Relaxed structures from a DFT study of Zr on As's site in As2Te3 (C2/m)

They can include metastable forms and reference structures, such as a clean host or a free molecule. Learned potentials proposed many of the starting structures, and made any amorphous part.

A periodic cell (As19Te30Zr, charge +1), relaxed in r2SCAN+rVV10:
50
Lattice="-0.8559 0 9.9521 7.3066 -10.0542 0.0239 7.3066 10.0542 0.0239" pbc="T T T"
Te 5.48 -5.968 0.347
Te 5.316 -1.962 0.409
Te 12.829 0.001 0.371
Te 5.319 1.97 0.412
Te 5.484 5.97 0.357
As 10.173 -4.079 1.346
As 10.167 4.085 1.346
As 10.348 -0.004 1.482
As 2.76 -1.975 1.565
As 2.761 1.993 1.558
Te 7.577 -3.928 2.722
Te 7.635 0.001 2.719
Te 7.583 3.933 2.739
Te 7.461 -8.041 2.937
Te 7.464 8.046 2.949
Te 3.642 -4.022 3.37
Te 11.097 -2.029 3.437
Te 11.102 2.026 3.439
Te 3.631 4.034 3.371
Te 3.438 0.007 3.462
As 8.464 -5.934 4.275
As 8.6 -1.971 4.252
As 8.607 1.969 4.259
As 8.479 5.94 4.287
Zr 1.006 0.008 4.992
As 12.224 0.01 5.395
As 5.335 -5.98 5.645
As 5.157 -1.978 5.636
As 5.167 1.985 5.646
As 5.359 5.99 5.659
Te 2.598 -2.012 6.511
Te 2.604 2.02 6.513
Te 10.225 -4 6.598
Te 10.206 4.001 6.597
Te 9.968 -0.003 6.722
Te 6.386 -8.192 6.874
Te 6.389 8.202 6.889
Te 6.253 -3.908 7.143
Te 6.17 -0.001 7.12
Te 6.269 3.91 7.159
As 3.631 -4.065 8.624
As 10.963 -1.986 8.587
As 10.956 1.988 8.587
As 3.638 4.072 8.626
As 3.479 0.004 8.768
Te 8.385 -5.988 9.624
Te 8.485 -1.966 9.618
Te 8.482 1.965 9.624
Te 8.379 5.992 9.633
Te 0.952 0.003 9.698

A periodic cell (As19Te30Zr, charge -1, atomic moments summing to 1.1 μB), relaxed in r2SCAN+rVV10:
50
Lattice="-0.8559 0 9.9521 7.3066 -10.0542 0.0239 7.3066 10.0542 0.0239" pbc="T T T"
Te 12.822 0.003 0.341
Te 5.475 -5.953 0.361
Te 5.312 -1.951 0.423
Te 5.314 1.957 0.421
Te 5.481 5.958 0.364
As 10.193 -4.074 1.318
As 10.186 4.08 1.318
As 10.392 0 1.505
As 2.743 -1.948 1.589
As 2.744 1.957 1.582
Te 7.551 -3.888 2.723
Te 7.549 3.892 2.73
Te 7.634 0.002 2.765
Te 7.427 -8.058 2.922
Te 7.424 8.065 2.925
Te 3.608 -4.018 3.396
Te 11.136 -2.018 3.425
Te 11.137 2.021 3.426
Te 3.607 4.02 3.394
Te 3.361 0.006 3.469
As 8.422 -5.914 4.218
As 8.422 5.924 4.221
As 8.636 -1.975 4.254
As 8.639 1.978 4.257
Zr 0.844 0.007 5.014
As 12.489 0.005 5.284
As 5.415 -5.938 5.71
As 5.133 -1.981 5.672
As 5.14 1.98 5.674
As 5.426 5.944 5.717
Te 10.254 -4.01 6.558
Te 2.594 -1.984 6.554
Te 2.601 1.994 6.555
Te 10.246 4.014 6.558
Te 9.913 0 6.77
Te 6.427 -8.244 6.91
Te 6.432 8.257 6.914
Te 6.153 -0.002 7.128
Te 6.278 -3.874 7.181
Te 6.286 3.874 7.183
As 10.912 -1.924 8.49
As 10.903 1.93 8.49
As 3.641 -4.033 8.668
As 3.468 0.003 8.703
As 3.648 4.041 8.667
Te 8.379 -5.971 9.607
Te 8.487 -1.967 9.612
Te 8.481 1.968 9.615
Te 8.37 5.978 9.615
Te 0.949 0.002 9.702

A periodic cell (As19Te30Zr, atomic moments summing to 0.6 μB), relaxed in r2SCAN+rVV10:
50
Lattice="-0.8559 0 9.9521 7.3066 -10.0542 0.0239 7.3066 10.0542 0.0239" pbc="T T T"
Te 5.507 -5.931 0.35
Te 12.849 0.002 0.331
Te 5.3 -1.939 0.408
Te 5.304 1.946 0.411
Te 5.513 5.936 0.358
As 10.233 -4.06 1.33
As 10.225 4.064 1.324
As 10.399 -0.006 1.467
As 2.743 -1.948 1.592
As 2.746 1.968 1.582
Te 7.608 -3.886 2.765
Te 7.691 0.002 2.792
Te 7.619 3.889 2.782
Te 7.446 -7.989 2.925
Te 7.451 7.996 2.942
Te 3.686 -4.015 3.377
Te 11.193 -2.017 3.434
Te 11.207 2.013 3.434
Te 3.674 4.021 3.381
Te 3.33 0.009 3.488
As 8.499 -5.916 4.271
As 8.7 -1.97 4.292
As 8.715 1.968 4.3
As 8.515 5.921 4.285
Zr 0.829 0.009 5.027
As 12.448 0.014 5.279
As 5.294 -5.97 5.612
As 5.054 -1.977 5.608
As 5.062 1.98 5.621
As 5.325 5.98 5.63
Te 2.514 -1.996 6.543
Te 2.519 2.007 6.548
Te 10.199 -3.995 6.6
Te 10.176 3.997 6.6
Te 9.905 -0.003 6.797
Te 6.373 -8.164 6.899
Te 6.377 8.174 6.912
Te 6.211 -3.886 7.097
Te 6.091 -0.002 7.087
Te 6.228 3.885 7.11
As 10.941 -1.923 8.495
As 10.931 1.926 8.495
As 3.634 -4.037 8.656
As 3.456 0.004 8.736
As 3.643 4.046 8.657
Te 8.387 -5.958 9.637
Te 8.51 -1.962 9.629
Te 8.504 1.959 9.634
Te 8.38 5.962 9.647
Te 0.938 0.005 9.725

A periodic cell (As19Te30Zr, charge +1), relaxed in r2SCAN+rVV10:
50
Lattice="-0.8559 0 9.9521 7.3066 -10.0542 0.0239 7.3066 10.0542 0.0239" pbc="T T T"
Te 5.518 -2.039 0.331
Te 5.521 2.038 0.327
Te 5.382 -6.099 0.37
Te 5.389 6.1 0.369
Te 12.693 -0.002 0.476
As 10.131 -3.927 1.392
As 10.123 3.93 1.392
As 3.004 -2.065 1.47
As 10.178 0.002 1.469
As 3.008 2.066 1.466
Te 7.363 -0.004 2.622
Te 7.436 -4.072 2.704
Te 7.431 4.07 2.705
Te 7.589 -8.018 2.863
Te 7.582 8.019 2.862
Te 3.732 -4.053 3.428
Te 3.752 -0.003 3.414
Te 3.739 4.048 3.432
Te 10.836 -2.006 3.469
Te 10.833 2.005 3.466
As 8.315 2.003 4.149
As 8.318 -2.009 4.153
As 8.572 -6.036 4.348
As 1.28 -0.001 4.306
As 8.566 6.034 4.345
As 5.06 -2.133 5.599
As 5.058 2.133 5.594
As 5.309 -6.082 5.761
As 12.679 0.004 5.798
As 5.309 6.085 5.758
Te 2.613 -2.057 6.603
Te 10.186 -0.001 6.593
Te 2.614 2.054 6.6
Te 10.144 -3.961 6.653
Te 10.146 3.959 6.655
Te 6.146 -0.004 6.994
Te 6.256 -4.011 7.145
Te 6.256 4.011 7.14
Te 6.331 -8.056 7.293
Te 6.331 8.061 7.29
Zr 3.597 -0.003 8.46
As 3.594 -4.194 8.59
As 10.925 -1.927 8.585
As 10.924 1.926 8.589
As 3.601 4.197 8.587
Te 8.387 -1.966 9.597
Te 8.384 1.957 9.597
Te 8.405 -6.003 9.668
Te 8.397 5.999 9.665
Te 1.117 -0.002 9.753

A periodic cell (As19Te30Zr, charge -1), relaxed in r2SCAN+rVV10:
50
Lattice="-0.8559 0 9.9521 7.3066 -10.0542 0.0239 7.3066 10.0542 0.0239" pbc="T T T"
Te 5.503 1.918 0.223
Te 5.324 6.079 0.349
Te 5.331 -6.151 0.449
Te 5.507 -2.137 0.388
Te 12.629 -0.028 0.49
As 2.947 -2.083 1.348
As 10.061 -3.993 1.357
As 3.075 1.877 1.434
As 10.1 0.016 1.477
As 10.103 4.019 1.481
Te 7.348 4.063 2.597
Te 7.332 -0.019 2.651
Te 7.596 -8.068 2.809
Te 7.392 -4.115 2.776
Te 7.525 8.036 2.801
Te 3.629 -4.111 3.358
Te 10.785 -1.999 3.429
Te 3.772 -0.09 3.38
Te 3.759 4.086 3.35
Te 10.779 2.018 3.451
As 8.256 2.038 4.111
As 8.294 -2.026 4.207
As 8.463 6.02 4.249
As 8.597 -6.091 4.296
As 1.306 -0.046 4.27
As 5.159 2.391 5.443
As 5.21 6.218 5.708
As 12.696 0.007 5.832
As 5.49 -6.108 5.886
As 5.233 -1.947 6.291
Te 2.57 -2.125 6.504
Te 2.791 1.976 6.55
Te 10.185 0.017 6.557
Te 10.259 3.937 6.617
Te 10.054 -3.978 6.657
Te 6.423 0.552 6.96
Te 6.267 4.165 7.039
Te 6.27 8.054 7.327
Te 6.379 -8.147 7.371
Te 6.344 -4.206 7.493
Zr 3.939 -0.262 8.207
As 3.651 -4.284 8.648
As 10.847 -1.949 8.598
As 10.829 1.91 8.609
As 3.574 4.116 8.554
Te 8.398 -6.106 9.65
Te 8.328 -1.979 9.608
Te 1.341 -0.034 9.586
Te 8.319 1.963 9.565
Te 8.363 5.954 9.615

A periodic cell (As19Te30Zr, charge -1, atomic moments summing to 1.1 μB), relaxed in r2SCAN+rVV10:
50
Lattice="-0.8559 0 9.9521 7.3066 -10.0542 0.0239 7.3066 10.0542 0.0239" pbc="T T T"
Te 5.512 1.93 0.278
Te 5.343 6.078 0.341
Te 5.339 -6.159 0.439
Te 5.52 -2.128 0.385
Te 12.636 0.001 0.495
As 10.041 -3.936 1.25
As 2.91 -2.092 1.363
As 10.101 0.034 1.493
As 3.077 1.899 1.508
As 10.09 3.986 1.46
Te 7.334 4.086 2.599
Te 7.315 -0.057 2.661
Te 7.605 -8.032 2.84
Te 7.408 -4.161 2.764
Te 7.508 8.049 2.779
Te 3.594 -4.113 3.352
Te 10.79 -2.017 3.409
Te 3.753 -0.101 3.405
Te 3.813 4.079 3.435
Te 10.725 2.009 3.466
As 8.188 2.033 4.104
As 8.294 -2.065 4.169
As 1.252 -0.04 4.238
As 8.414 5.99 4.213
As 8.596 -6.065 4.327
As 5.079 2.371 5.341
As 12.715 0.01 5.831
As 5.295 6.183 5.755
As 5.491 -6.072 5.885
As 5.24 -1.968 6.154
Te 2.599 -2.131 6.599
Te 10.196 0.004 6.557
Te 2.775 1.984 6.563
Te 10.27 3.947 6.603
Te 10.129 -3.979 6.652
Te 6.368 0.369 7.022
Te 6.301 4.069 7.014
Te 6.385 -8.117 7.366
Te 6.323 8.086 7.354
Te 6.376 -4.117 7.459
Zr 3.863 -0.205 8.28
As 10.896 -1.921 8.583
As 10.836 1.918 8.59
As 3.624 4.097 8.561
As 3.665 -4.252 8.669
Te 8.31 1.961 9.547
Te 8.427 -6.119 9.636
Te 8.337 -1.971 9.572
Te 1.302 0.027 9.642
Te 8.373 5.964 9.602

A periodic cell (As19Te30Zr, charge -3), relaxed in r2SCAN+rVV10:
50
Lattice="-0.8559 0 9.9521 7.3066 -10.0542 0.0239 7.3066 10.0542 0.0239" pbc="T T T"
Te 5.395 1.935 0.231
Te 5.442 -1.972 0.346
Te 5.448 -5.988 0.401
Te 5.377 6.057 0.363
Te 12.668 -0.024 0.473
As 2.855 -2.082 1.269
As 2.861 2.018 1.259
As 10.173 -4.111 1.428
As 10.133 -0.023 1.416
As 10.267 4.103 1.55
Te 7.418 4.035 2.619
Te 7.42 -7.965 2.697
Te 7.359 -4.033 2.722
Te 7.363 0.029 2.696
Te 7.449 8.009 2.766
Te 3.601 0.023 3.195
Te 3.662 4.033 3.329
Te 3.685 -3.977 3.446
Te 10.814 -1.994 3.476
Te 10.876 2.065 3.497
As 8.459 -6.056 4.196
As 8.321 -1.984 4.215
As 1.205 -0.035 4.18
As 8.359 2.06 4.168
As 8.482 6.045 4.244
As 5.009 0.981 5.644
As 5.415 -6.037 5.817
As 5.418 6.09 5.79
As 12.717 0.032 5.858
As 4.995 -1.555 6.099
Te 2.359 -2.032 6.354
Te 10.195 -3.994 6.6
Te 10.202 0.056 6.585
Te 2.689 2.024 6.565
Te 10.201 4.024 6.682
Te 6.307 4.052 7.124
Te 6.368 -8.038 7.345
Te 6.317 -4.07 7.268
Te 6.26 8.092 7.388
Te 6.734 0.346 7.581
Zr 3.831 -0.148 8.091
As 3.786 4.074 8.491
As 3.735 -4.161 8.585
As 10.845 -1.994 8.555
As 10.877 1.991 8.645
Te 8.398 -5.981 9.511
Te 1.228 -0.045 9.518
Te 8.308 -1.972 9.63
Te 8.391 5.976 9.574
Te 8.417 2.109 9.711

A periodic cell (As19Te30Zr, charge -2, atomic moments summing to 0.6 μB), relaxed in r2SCAN+rVV10:
50
Lattice="-0.8559 0 9.9521 7.3066 -10.0542 0.0239 7.3066 10.0542 0.0239" pbc="T T T"
Te 5.441 -2.012 0.337
Te 5.431 1.975 0.273
Te 5.392 -6.016 0.378
Te 5.39 6.06 0.371
Te 12.643 0.001 0.477
As 2.861 -2.072 1.28
As 2.889 2.051 1.275
As 10.106 -0.018 1.398
As 10.195 -4.104 1.452
As 10.222 4.105 1.532
Te 7.317 0.009 2.633
Te 7.387 4.049 2.642
Te 7.428 -7.978 2.695
Te 7.362 -4.059 2.676
Te 7.442 8.031 2.747
Te 3.619 0.018 3.248
Te 3.651 -4.001 3.427
Te 3.65 4.034 3.356
Te 10.783 -2.001 3.468
Te 10.818 2.029 3.467
As 1.175 0.023 4.128
As 8.31 2.025 4.146
As 8.45 -6.044 4.209
As 8.282 -1.996 4.161
As 8.452 6.054 4.238
As 5.018 1.055 5.691
As 5.404 -6.055 5.803
As 5.475 6.095 5.803
As 12.769 0.025 5.86
As 5.06 -1.48 6.061
Te 2.443 -2.054 6.505
Te 10.246 -3.987 6.601
Te 10.254 0.023 6.564
Te 2.687 2.038 6.585
Te 10.189 3.999 6.646
Te 6.298 -4.067 7.234
Te 6.354 4.077 7.17
Te 6.361 -8.036 7.362
Te 6.336 8.097 7.394
Te 6.737 0.176 7.643
Zr 3.834 -0.097 8.145
As 3.694 -4.146 8.539
As 3.798 4.108 8.489
As 10.866 -1.99 8.574
As 10.86 1.991 8.607
Te 8.418 -5.991 9.523
Te 1.235 -0.012 9.549
Te 8.333 -2.014 9.595
Te 8.37 5.987 9.588
Te 8.365 2.083 9.651

A periodic cell (As19Te30Zr, atomic moments summing to 0.6 μB), relaxed in r2SCAN+rVV10:
50
Lattice="-0.8559 0 9.9521 7.3066 -10.0542 0.0239 7.3066 10.0542 0.0239" pbc="T T T"
Te 5.471 1.943 0.245
Te 5.518 -2.125 0.349
Te 5.347 -6.139 0.437
Te 5.351 6.064 0.354
Te 12.657 0.005 0.506
As 10.052 -3.901 1.312
As 2.944 -2.1 1.327
As 10.116 0.029 1.49
As 3.054 1.922 1.483
As 10.099 3.997 1.459
Te 7.34 -0.029 2.624
Te 7.352 4.04 2.597
Te 7.437 -4.112 2.785
Te 7.528 8.039 2.788
Te 7.628 -8.04 2.885
Te 3.626 -4.112 3.33
Te 3.799 -0.087 3.349
Te 10.837 -1.996 3.429
Te 3.843 4.057 3.431
Te 10.775 2.008 3.457
As 8.239 2.012 4.12
As 8.333 -2.013 4.179
As 8.46 6.021 4.236
As 1.331 -0.055 4.276
As 8.642 -6.081 4.385
As 4.993 2.356 5.327
As 5.264 6.178 5.759
As 5.477 -6.1 5.867
As 12.764 -0.006 5.864
As 5.195 -1.984 6.062
Te 2.669 1.982 6.545
Te 2.552 -2.121 6.552
Te 10.244 0.001 6.57
Te 10.26 3.93 6.611
Te 10.091 -3.96 6.662
Te 6.286 0.291 7.006
Te 6.236 4.03 6.992
Te 6.391 -8.107 7.388
Te 6.336 -4.102 7.397
Te 6.333 8.039 7.376
Zr 3.792 -0.201 8.283
As 3.648 -4.29 8.624
As 10.922 -1.915 8.625
As 10.867 1.916 8.61
As 3.557 4.161 8.561
Te 8.355 -1.961 9.603
Te 8.334 1.944 9.559
Te 8.37 5.948 9.598
Te 8.385 -6.052 9.676
Te 1.231 0.023 9.657

A periodic cell (As19Te30Zr, charge +1), relaxed in r2SCAN+rVV10:
50
Lattice="-0.8559 0 9.9521 7.3066 -10.0542 0.0239 7.3066 10.0542 0.0239" pbc="T T T"
Te 5.367 -6.103 0.337
Te 5.493 -1.99 0.268
Te 5.493 2.096 0.338
Te 5.34 6.117 0.393
Te 12.654 -0.04 0.475
As 10.083 3.843 1.289
As 10.091 -3.989 1.429
As 2.937 2.076 1.379
As 3.022 -1.967 1.465
As 10.125 -0.07 1.451
Te 7.338 -4.053 2.626
Te 7.324 0.03 2.577
Te 7.45 4.091 2.737
Te 7.513 -8.05 2.795
Te 7.61 8.011 2.887
Te 3.609 4.091 3.324
Te 3.755 0.059 3.377
Te 10.832 1.984 3.424
Te 3.824 -4.067 3.494
Te 10.745 -2.026 3.457
As 8.219 -1.997 4.114
As 8.32 2.002 4.142
As 8.454 -6.033 4.254
As 1.283 0.023 4.283
As 8.605 6.053 4.403
As 4.915 -2.355 5.309
As 5.267 -6.176 5.735
As 12.72 -0.043 5.808
As 5.199 2.08 5.827
As 5.383 6.066 5.791
Te 10.187 -3.967 6.601
Te 2.626 -2.029 6.569
Te 10.219 -0.015 6.565
Te 2.63 2.093 6.59
Te 10.095 3.932 6.663
Te 6.214 -4.059 6.983
Te 6.23 0.003 7.037
Te 6.313 -8.1 7.328
Te 6.3 4.063 7.294
Te 6.336 8.04 7.353
Zr 3.71 0.103 8.375
As 3.569 -4.211 8.541
As 10.863 -1.95 8.584
As 10.928 1.875 8.582
As 3.594 4.237 8.595
Te 8.364 -5.984 9.596
Te 8.334 -1.969 9.557
Te 8.355 1.934 9.572
Te 1.163 -0.064 9.7
Te 8.4 6.019 9.669

A periodic cell (As19Te30Zr, charge +1), relaxed in r2SCAN+rVV10:
50
Lattice="-0.8559 0 9.9521 7.3066 -10.0542 0.0239 7.3066 10.0542 0.0239" pbc="T T T"
Te 5.463 -1.963 0.285
Te 5.477 2.133 0.337
Te 5.353 -6.062 0.359
Te 5.341 6.149 0.403
Te 12.644 0.001 0.496
As 10.05 3.87 1.289
As 10.09 -3.933 1.429
As 2.93 2.134 1.391
As 2.995 -1.94 1.454
As 10.105 -0.027 1.462
Te 7.341 -4.017 2.631
Te 7.309 0.05 2.577
Te 7.42 4.128 2.717
Te 7.523 -8.002 2.832
Te 7.604 8.055 2.898
Te 3.621 4.129 3.332
Te 3.761 0.082 3.377
Te 10.804 2.017 3.437
Te 3.802 -4.043 3.478
Te 10.746 -1.976 3.471
As 8.207 -1.967 4.124
As 8.284 2.035 4.133
As 8.468 -5.993 4.285
As 1.297 0.058 4.307
As 8.577 6.095 4.41
As 4.87 -2.301 5.316
As 5.244 -6.134 5.748
As 12.717 0.012 5.834
As 5.136 2.11 5.794
As 5.353 6.12 5.794
Te 10.153 -3.91 6.614
Te 2.57 -1.993 6.589
Te 10.212 0.03 6.58
Te 2.581 2.126 6.607
Te 10.069 3.965 6.673
Te 6.185 -4.013 6.988
Te 6.163 0.029 7.02
Te 6.267 4.095 7.258
Te 6.311 -8.045 7.352
Te 6.329 8.081 7.362
Zr 3.675 0.12 8.397
As 3.556 -4.191 8.556
As 10.873 -1.902 8.6
As 10.917 1.921 8.603
As 3.58 4.29 8.591
Te 8.357 -5.947 9.613
Te 8.325 -1.941 9.564
Te 8.333 1.97 9.574
Te 1.123 -0.014 9.719
Te 8.38 6.051 9.669

A periodic cell (As39Te60Zr, atomic moments summing to 0.6 μB), relaxed in r2SCAN+rVV10:
100
Lattice="-14.6132 0 -0.0479 -6.4507 10.0542 -9.9761 -6.4507 -10.0542 -9.9761" pbc="T T T"
Te -14.797 -0.028 -19.623
As -17.348 -0.026 -18.537
Te -12.628 -2.015 -17.102
Te -19.924 -0.02 -17.085
Te -12.595 2.013 -17.083
Te -23.702 -0.05 -16.659
Te -16.418 -2.034 -16.627
Te -16.397 1.976 -16.629
As -11.59 -4.079 -15.66
As -18.846 -2.028 -15.571
As -11.511 -0.028 -15.572
As -18.825 1.986 -15.585
As -11.547 4.042 -15.584
As -22.473 2.253 -14.612
As -15.081 -4.08 -14.395
As -15.079 3.989 -14.377
As -14.992 -0.023 -14.349
As -22.403 -1.91 -13.975
Te -17.506 -4.041 -13.355
Te -10.382 -2.083 -13.355
Te -17.443 -0.016 -13.381
Te -10.177 1.953 -13.351
Te -10.211 -6.068 -13.312
Te -17.514 3.987 -13.35
Te -10.251 6.053 -13.315
Te -21.331 4.102 -13.016
Te -13.995 -6.067 -12.894
Te -21.038 0.393 -12.884
Te -14.007 6.001 -12.882
Te -21.329 -4.089 -12.754
Te -13.987 -2.046 -12.833
Te -13.964 1.995 -12.846
Zr -8.984 -0.209 -11.704
As -16.565 -2.023 -11.45
As -9.339 -8.122 -11.386
As -16.603 -6.073 -11.408
As -16.592 2.005 -11.42
As -9.286 4.048 -11.389
As -16.603 6.01 -11.426
As -9.328 8.038 -11.389
As -9.322 -4.194 -11.338
Te -19.146 -2.008 -10.379
Te -11.675 -0.016 -10.365
Te -19.131 2.019 -10.357
Te -19.153 6.02 -10.352
Te -11.866 -8.077 -10.301
Te -19.137 -6.062 -10.335
Te -11.868 -4.074 -10.265
Te -11.817 3.988 -10.305
Te -11.855 8.014 -10.297
Te -8.313 1.959 -9.758
Te -15.622 -8.078 -9.689
Te -15.647 -4.031 -9.698
Te -15.62 -0.007 -9.686
Te -15.616 4.022 -9.689
Te -8.347 6.026 -9.682
Te -15.642 8.02 -9.691
Te -8.364 -6.104 -9.645
Te -8.279 -2.095 -9.642
As -18.213 -3.954 -8.705
As -18.156 -8.103 -8.576
As -10.867 -2.022 -8.618
As -18.149 0.045 -8.639
As -10.824 1.971 -8.628
As -18.144 4.061 -8.596
As -10.883 6.028 -8.551
As -18.188 8.022 -8.611
As -10.901 -6.076 -8.54
Te -6.22 0.001 -7.192
Te -6.201 3.995 -7.209
Te -13.474 -6.069 -7.108
Te -6.196 -4.053 -7.127
Te -13.465 -2.032 -7.127
Te -13.452 1.996 -7.131
Te -13.463 6.013 -7.102
Te -17.304 -1.993 -6.694
Te -17.29 2.006 -6.681
Te -17.29 6.019 -6.691
Te -17.23 -6.018 -6.621
Te -9.978 -4.057 -6.617
Te -9.93 -0.032 -6.64
Te -9.915 4.01 -6.629
As -5.138 -1.994 -5.665
As -5.149 1.993 -5.682
As -12.406 -4.025 -5.597
As -12.37 -0.008 -5.632
As -12.358 3.988 -5.617
As -15.988 -3.921 -4.456
As -8.659 -2.042 -4.417
As -15.955 0.005 -4.414
As -8.647 1.971 -4.417
As -15.917 4.006 -4.366
Te -11.088 -2.029 -3.376
Te -3.792 -0.006 -3.357
Te -11.076 1.988 -3.382
Te -14.872 -1.979 -2.908
Te -7.56 -0.041 -2.91
Te -14.862 1.983 -2.897
As -10.138 -0.03 -1.434
Te -12.689 0.008 -0.339

A periodic cell (As39Te60Zr, charge +1), relaxed in r2SCAN+rVV10:
100
Lattice="-14.6132 0 -0.0479 -6.4507 10.0542 -9.9761 -6.4507 -10.0542 -9.9761" pbc="T T T"
Te -14.84 -0.011 -19.618
As -17.383 0.003 -18.546
Te -12.651 -2.021 -17.062
Te -19.984 0.007 -17.107
Te -12.678 2.001 -17.106
Te -23.752 0.02 -16.657
Te -16.463 -2.008 -16.617
Te -16.446 1.998 -16.629
As -11.591 -4.048 -15.556
As -18.907 -2.004 -15.595
As -11.576 0.003 -15.58
As -18.887 2.013 -15.596
As -11.632 4.057 -15.642
As -22.585 -2.277 -14.667
As -15.119 -4.034 -14.381
As -15.062 -0.016 -14.371
As -22.405 2.059 -14.365
As -15.106 4.026 -14.403
Te -17.57 -4.015 -13.362
Te -17.512 0.001 -13.374
Te -17.542 4.006 -13.367
Te -10.284 -6.078 -13.316
Te -10.253 -2.005 -13.332
Te -10.246 2.032 -13.324
Te -10.256 6.039 -13.322
Te -21.38 -4.102 -13.019
Te -21.266 0.023 -12.962
Te -14.056 -6.046 -12.88
Te -14.016 2 -12.852
Te -21.324 4.074 -12.886
Te -14.032 6.031 -12.898
Te -14.024 -2.031 -12.85
Zr -9.152 0.041 -11.516
As -16.591 1.982 -11.455
As -9.363 -8.095 -11.387
As -16.659 -6.04 -11.438
As -9.334 -4.126 -11.407
As -16.632 -2.03 -11.437
As -9.349 4.132 -11.366
As -16.635 6.022 -11.431
As -9.368 8.066 -11.391
Te -19.208 -6.042 -10.372
Te -19.195 -2.002 -10.392
Te -19.174 2.003 -10.386
Te -11.897 -8.055 -10.313
Te -11.87 -4.039 -10.319
Te -11.818 -0.016 -10.317
Te -11.879 4.029 -10.313
Te -19.172 6.021 -10.347
Te -11.897 8.046 -10.319
Te -15.689 -8.038 -9.7
Te -8.382 -6.072 -9.678
Te -15.688 -4.029 -9.695
Te -8.339 -2.05 -9.691
Te -15.67 -0.022 -9.682
Te -15.667 4.008 -9.705
Te -15.67 8.048 -9.701
Te -8.338 2.071 -9.635
Te -8.389 6.073 -9.649
As -18.235 3.916 -8.715
As -18.228 -8.026 -8.628
As -10.921 -6.059 -8.571
As -18.231 -4.021 -8.645
As -10.895 -2.024 -8.605
As -18.196 -0.048 -8.638
As -10.903 2.021 -8.58
As -10.927 6.066 -8.559
As -18.203 8.079 -8.62
Te -6.25 -4.028 -7.183
Te -6.257 0.006 -7.174
Te -13.513 -6.037 -7.128
Te -13.484 -2.03 -7.132
Te -13.507 2.021 -7.122
Te -6.208 4.046 -7.109
Te -13.536 6.045 -7.129
Te -17.333 -6.017 -6.695
Te -17.348 -2.024 -6.705
Te -17.314 1.976 -6.677
Te -9.987 -4.041 -6.625
Te -9.975 -0.004 -6.634
Te -10.027 4.028 -6.62
Te -17.246 6 -6.569
As -5.196 -2.002 -5.671
As -12.423 -4.029 -5.593
As -12.415 -0.007 -5.614
As -5.153 1.986 -5.639
As -12.461 4.028 -5.588
As -16.01 3.899 -4.451
As -15.965 -4.007 -4.409
As -8.691 -2.022 -4.439
As -15.985 -0.037 -4.425
As -8.699 2 -4.436
Te -11.126 -2.022 -3.395
Te -3.828 -0.025 -3.369
Te -11.137 2.005 -3.389
Te -14.893 -2.016 -2.898
Te -7.611 -0.004 -2.919
Te -14.907 1.942 -2.905
As -10.183 -0.004 -1.458
Te -12.732 -0.034 -0.353

A periodic cell (As39Te60Zr, charge +1), relaxed in r2SCAN+rVV10:
100
Lattice="-14.6132 0 -0.0479 -6.4507 10.0542 -9.9761 -6.4507 -10.0542 -9.9761" pbc="T T T"
Te -14.836 0.001 -19.62
As -17.379 0.012 -18.549
Te -12.665 -2.012 -17.089
Te -19.988 0.008 -17.112
Te -12.67 2.028 -17.087
Te -23.763 0.001 -16.661
Te -16.467 -2.008 -16.627
Te -16.467 2.008 -16.628
As -11.606 -4.049 -15.608
As -18.903 -1.999 -15.613
As -11.586 0.008 -15.591
As -18.905 2.021 -15.614
As -11.613 4.067 -15.606
As -22.514 -2.128 -14.543
As -22.529 2.107 -14.531
As -15.11 -4.034 -14.366
As -15.1 -0.009 -14.364
As -15.119 4.015 -14.373
Te -17.554 -4.016 -13.362
Te -17.541 0.001 -13.362
Te -17.556 4.012 -13.357
Te -10.264 -6.062 -13.319
Te -10.266 -2.012 -13.339
Te -10.291 2.02 -13.336
Te -10.264 6.071 -13.318
Te -21.376 -4.065 -12.977
Te -21.363 -0.001 -13.03
Te -21.374 4.046 -12.974
Te -14.044 -6.047 -12.878
Te -14.042 2.002 -12.851
Te -14.05 6.027 -12.88
Te -14.043 -2.015 -12.849
Zr -9.247 0.004 -11.467
As -9.362 -8.091 -11.395
As -16.649 -6.042 -11.43
As -9.356 -4.141 -11.405
As -16.636 -2.016 -11.434
As -16.637 1.996 -11.438
As -9.36 4.125 -11.405
As -16.648 6.018 -11.426
As -9.362 8.07 -11.393
Te -19.203 -2.01 -10.373
Te -19.205 2.018 -10.37
Te -11.898 -8.057 -10.312
Te -19.194 -6.037 -10.35
Te -11.878 -4.039 -10.305
Te -11.885 -0.009 -10.298
Te -11.883 4.042 -10.307
Te -19.195 6.034 -10.346
Te -11.899 8.058 -10.319
Te -15.688 -8.042 -9.698
Te -8.393 -6.068 -9.683
Te -15.688 -4.012 -9.701
Te -8.341 -2.051 -9.678
Te -15.689 -0.005 -9.688
Te -8.352 2.065 -9.681
Te -15.685 4.01 -9.704
Te -8.394 6.066 -9.683
Te -15.686 8.043 -9.699
As -18.237 -3.962 -8.657
As -18.241 3.976 -8.661
As -18.226 -8.03 -8.63
As -10.931 -6.055 -8.576
As -10.899 -2.019 -8.591
As -18.219 0.007 -8.64
As -10.913 2.05 -8.585
As -10.931 6.081 -8.575
As -18.225 8.05 -8.629
Te -6.254 -4.022 -7.168
Te -6.28 0.015 -7.189
Te -6.239 4.036 -7.154
Te -13.528 -6.031 -7.137
Te -13.497 -2.019 -7.114
Te -13.501 2.032 -7.115
Te -13.529 6.051 -7.137
Te -17.364 -1.998 -6.695
Te -17.347 1.995 -6.698
Te -17.305 -6.018 -6.645
Te -10.027 -4.03 -6.632
Te -9.992 0.001 -6.639
Te -10.025 4.026 -6.649
Te -17.304 6.026 -6.644
As -5.21 -1.976 -5.682
As -5.187 1.997 -5.669
As -12.45 -4.021 -5.596
As -12.418 0.009 -5.608
As -12.447 4.047 -5.603
As -15.989 -3.982 -4.432
As -8.698 -2.02 -4.416
As -15.971 -0.014 -4.4
As -8.693 1.995 -4.414
As -15.994 3.957 -4.434
Te -11.13 -2.012 -3.385
Te -3.817 0 -3.37
Te -11.125 2.013 -3.387
Te -14.898 -2 -2.899
Te -7.608 -0.01 -2.913
Te -14.902 1.98 -2.901
As -10.191 -0.01 -1.45
Te -12.736 0.002 -0.35
